Relaxed structures: PrRu3C2

In PrRu3C2, every Ru atom was replaced by Mn, Ni, Cu or Rh. Each began in the structure of PrRu3C2, and the atoms and the lattice relaxed within its symmetry.

PrMn3C2 (P6/mmm), held on the lattice of PrRu3C2, spin-polarized, relaxed in PBE (VASP):
{"group": "P6/mmm", "cell": {"a": 5.532, "c": 2.877}, "sites": [["C", "2c", "1/3", "2/3", 0], ["Mn", "3g", 0, 0.5, 0.5], ["Pr", "1a", 0, 0, 0]]}
